Relaxed structures: LaCo2Ge

In LaCo2Ge, a fraction x of the Co atoms was replaced by Mn. Every composition used one cell of 16 atoms with 8 of these sites, and the atoms and the lattice relaxed.

LaMnCoGe (R3m), spin-polarized, relaxed in LDA:
{"group": "R3m", "cell": {"a": 4.102, "c": 14.722}, "sites": [["Co", "3a", 0, 0, 0.1829], ["Ge", "3a", 0, 0, 0.5024], ["La", "3a", 0, 0, 0.0009], ["Mn", "3a", 0, 0, 0.8138]]}

LaMn2Ge (R-3m), relaxed in LDA:
{"group": "R-3m", "cell": {"a": 4.091, "c": 15.061}, "sites": [["Ge", "3b", 0, 0, 0.5], ["La", "3a", 0, 0, 0], ["Mn", "6c", 0, 0, 0.1757]]}
